Relaxed structures: Ca3In2Sn

In Ca3In2Sn, every Sn atom was replaced by Al, Ga or Ge. Each began in the structure of Ca3In2Sn, and the atoms and the lattice relaxed within its symmetry.

Ca3In2Sn (Cmmm), relaxed in PBEsol (our DFT code):
{"group": "Cmmm", "cell": {"a": 5.407, "b": 16.477, "c": 3.679}, "sites": [["Ca", "2a", 0, 0, 0], ["Ca", "4i", 0, 0.3391, 0], ["In", "4j", 0, 0.1773, 0.5], ["Sn", "2c", 0, 0.5, 0.5]]}

Ca3In2Sn (Cmmm), relaxed in BEEF-vdW (VASP):
{"group": "Cmmm", "cell": {"a": 5.556, "b": 16.92, "c": 3.782}, "sites": [["Ca", "2a", 0, 0, 0], ["Ca", "4i", 0, 0.3395, 0], ["In", "4j", 0, 0.1768, 0.5], ["Sn", "2c", 0, 0.5, 0.5]]}

Ca3In2Sn (Cmmm), relaxed in r2SCAN+rVV10 (our DFT code):
{"group": "Cmmm", "cell": {"a": 5.434, "b": 16.658, "c": 3.691}, "sites": [["Ca", "2a", 0, 0, 0], ["Ca", "4i", 0, 0.3406, 0], ["In", "4j", 0, 0.1795, 0.5], ["Sn", "2c", 0, 0.5, 0.5]]}

Ca3In2Sn (Cmmm), relaxed in HSE06 (our DFT code):
{"group": "Cmmm", "cell": {"a": 5.505, "b": 16.972, "c": 3.695}, "sites": [["Ca", "2a", 0, 0, 0], ["Ca", "4i", 0, 0.34, 0], ["In", "4j", 0, 0.1811, 0.5], ["Sn", "2c", 0, 0.5, 0.5]]}

Ca3In2Sn (Cmmm), relaxed in rev-vdW-DF2 (CP2K):
{"group": "Cmmm", "cell": {"a": 5.473, "b": 16.608, "c": 3.755}, "sites": [["Ca", "2a", 0, 0, 0], ["Ca", "4i", 0, 0.3374, 0], ["In", "4j", 0, 0.1753, 0.5], ["Sn", "2c", 0, 0.5, 0.5]]}

Ca3In2Al (Cmmm), unstable to distortion according to a learned potential, relaxed in PBEsol (our DFT code):
{"group": "Cmmm", "cell": {"a": 5.302, "b": 15.921, "c": 3.762}, "sites": [["Al", "2c", 0, 0.5, 0.5], ["Ca", "2a", 0, 0, 0], ["Ca", "4i", 0, 0.3363, 0], ["In", "4j", 0, 0.1663, 0.5]]}

Ca3In2Al (Cmmm), unstable to distortion according to a learned potential, relaxed in BEEF-vdW (VASP):
{"group": "Cmmm", "cell": {"a": 5.431, "b": 16.3, "c": 3.845}, "sites": [["Al", "2c", 0, 0.5, 0.5], ["Ca", "2a", 0, 0, 0], ["Ca", "4i", 0, 0.3385, 0], ["In", "4j", 0, 0.1676, 0.5]]}

Ca3In2Al (Cmmm), unstable to distortion according to a learned potential, relaxed in r2SCAN+rVV10 (our DFT code):
{"group": "Cmmm", "cell": {"a": 5.341, "b": 16.03, "c": 3.789}, "sites": [["Al", "2c", 0, 0.5, 0.5], ["Ca", "2a", 0, 0, 0], ["Ca", "4i", 0, 0.3361, 0], ["In", "4j", 0, 0.1662, 0.5]]}

Ca3In2Al (Cmmm), unstable to distortion according to a learned potential, relaxed in HSE06 (our DFT code):
{"group": "Cmmm", "cell": {"a": 5.371, "b": 16.093, "c": 3.848}, "sites": [["Al", "2c", 0, 0.5, 0.5], ["Ca", "2a", 0, 0, 0], ["Ca", "4i", 0, 0.3364, 0], ["In", "4j", 0, 0.1668, 0.5]]}

Ca3In2Al (Cmmm), unstable to distortion according to a learned potential, relaxed in rev-vdW-DF2 (CP2K):
{"group": "Cmmm", "cell": {"a": 5.364, "b": 16.096, "c": 3.797}, "sites": [["Al", "2c", 0, 0.5, 0.5], ["Ca", "2a", 0, 0, 0], ["Ca", "4i", 0, 0.3365, 0], ["In", "4j", 0, 0.1666, 0.5]]}

Ca3In2Ga (Cmmm), relaxed in PBEsol (our DFT code):
{"group": "Cmmm", "cell": {"a": 5.295, "b": 15.882, "c": 3.72}, "sites": [["Ca", "2a", 0, 0, 0], ["Ca", "4i", 0, 0.3416, 0], ["Ga", "2c", 0, 0.5, 0.5], ["In", "4j", 0, 0.1719, 0.5]]}

Ca3In2Ga (Cmmm), relaxed in BEEF-vdW (VASP):
{"group": "Cmmm", "cell": {"a": 5.446, "b": 16.316, "c": 3.822}, "sites": [["Ca", "2a", 0, 0, 0], ["Ca", "4i", 0, 0.3415, 0], ["Ga", "2c", 0, 0.5, 0.5], ["In", "4j", 0, 0.1714, 0.5]]}

Ca3In2Ga (Cmmm), relaxed in r2SCAN+rVV10 (our DFT code):
{"group": "Cmmm", "cell": {"a": 5.323, "b": 15.964, "c": 3.746}, "sites": [["Ca", "2a", 0, 0, 0], ["Ca", "4i", 0, 0.3419, 0], ["Ga", "2c", 0, 0.5, 0.5], ["In", "4j", 0, 0.1724, 0.5]]}

Ca3In2Ga (Cmmm), relaxed in HSE06 (our DFT code):
{"group": "Cmmm", "cell": {"a": 5.361, "b": 16.042, "c": 3.827}, "sites": [["Ca", "2a", 0, 0, 0], ["Ca", "4i", 0, 0.3404, 0], ["Ga", "2c", 0, 0.5, 0.5], ["In", "4j", 0, 0.1713, 0.5]]}

Ca3In2Ga (Cmmm), relaxed in rev-vdW-DF2 (CP2K):
{"group": "Cmmm", "cell": {"a": 5.364, "b": 16.096, "c": 3.754}, "sites": [["Ca", "2a", 0, 0, 0], ["Ca", "4i", 0, 0.3414, 0], ["Ga", "2c", 0, 0.5, 0.5], ["In", "4j", 0, 0.1715, 0.5]]}

Ca3In2Ge (Cmmm), relaxed in PBEsol (our DFT code):
{"group": "Cmmm", "cell": {"a": 5.274, "b": 16.6, "c": 3.532}, "sites": [["Ca", "2a", 0, 0, 0], ["Ca", "4i", 0, 0.3533, 0], ["Ge", "2c", 0, 0.5, 0.5], ["In", "4j", 0, 0.188, 0.5]]}

Ca3In2Ge (Cmmm), relaxed in BEEF-vdW (VASP):
{"group": "Cmmm", "cell": {"a": 5.418, "b": 17.004, "c": 3.627}, "sites": [["Ca", "2a", 0, 0, 0], ["Ca", "4i", 0, 0.354, 0], ["Ge", "2c", 0, 0.5, 0.5], ["In", "4j", 0, 0.1874, 0.5]]}

Ca3In2Ge (Cmmm), relaxed in r2SCAN+rVV10 (our DFT code):
{"group": "Cmmm", "cell": {"a": 5.263, "b": 16.908, "c": 3.543}, "sites": [["Ca", "2a", 0, 0, 0], ["Ca", "4i", 0, 0.3557, 0], ["Ge", "2c", 0, 0.5, 0.5], ["In", "4j", 0, 0.1914, 0.5]]}

Ca3In2Ge (Cmmm), relaxed in HSE06 (our DFT code):
{"group": "Cmmm", "cell": {"a": 5.261, "b": 17.656, "c": 3.532}, "sites": [["Ca", "2a", 0, 0, 0], ["Ca", "4i", 0, 0.3576, 0], ["Ge", "2c", 0, 0.5, 0.5], ["In", "4j", 0, 0.1964, 0.5]]}

Ca3In2Ge (Cmmm), relaxed in rev-vdW-DF2 (CP2K):
{"group": "Cmmm", "cell": {"a": 5.358, "b": 16.672, "c": 3.593}, "sites": [["Ca", "2a", 0, 0, 0], ["Ca", "4i", 0, 0.3513, 0], ["Ge", "2c", 0, 0.5, 0.5], ["In", "4j", 0, 0.1854, 0.5]]}

Ca3In2Al (Cmmm), held on the lattice of Ca3In2Sn, relaxed in r2SCAN (our DFT code):
{"group": "Cmmm", "cell": {"a": 5.46, "b": 16.774, "c": 3.711}, "sites": [["Al", "2c", 0, 0.5, 0.5], ["Ca", "2a", 0, 0, 0], ["Ca", "4i", 0, 0.3363, 0], ["In", "4j", 0, 0.1664, 0.5]]}

Ca3In2Al (Cmmm), held on the lattice of Ca3In2Sn, relaxed in PBEsol (our DFT code):
{"group": "Cmmm", "cell": {"a": 5.407, "b": 16.476, "c": 3.679}, "sites": [["Al", "2c", 0, 0.5, 0.5], ["Ca", "2a", 0, 0, 0], ["Ca", "4i", 0, 0.3364, 0], ["In", "4j", 0, 0.1665, 0.5]]}

Ca3In2Al (Cmmm), held on the lattice of Ca3In2Sn, relaxed in BEEF-vdW (VASP):
{"group": "Cmmm", "cell": {"a": 5.555, "b": 16.922, "c": 3.783}, "sites": [["Al", "2c", 0, 0.5, 0.5], ["Ca", "2a", 0, 0, 0], ["Ca", "4i", 0, 0.3391, 0], ["In", "4j", 0, 0.1684, 0.5]]}

Ca3In2Al (Cmmm), held on the lattice of Ca3In2Sn, relaxed in r2SCAN+rVV10 (our DFT code):
{"group": "Cmmm", "cell": {"a": 5.434, "b": 16.658, "c": 3.692}, "sites": [["Al", "2c", 0, 0.5, 0.5], ["Ca", "2a", 0, 0, 0], ["Ca", "4i", 0, 0.3362, 0], ["In", "4j", 0, 0.1664, 0.5]]}

Ca3In2Al (Cmmm), held on the lattice of Ca3In2Sn, relaxed in HSE06 (our DFT code):
{"group": "Cmmm", "cell": {"a": 5.505, "b": 16.969, "c": 3.696}, "sites": [["Al", "2c", 0, 0.5, 0.5], ["Ca", "2a", 0, 0, 0], ["Ca", "4i", 0, 0.3378, 0], ["In", "4j", 0, 0.1682, 0.5]]}

Ca3In2Al (Cmmm), held on the lattice of Ca3In2Sn, relaxed in rev-vdW-DF2 (CP2K):
{"group": "Cmmm", "cell": {"a": 5.472, "b": 16.607, "c": 3.755}, "sites": [["Al", "2c", 0, 0.5, 0.5], ["Ca", "2a", 0, 0, 0], ["Ca", "4i", 0, 0.3367, 0], ["In", "4j", 0, 0.1668, 0.5]]}
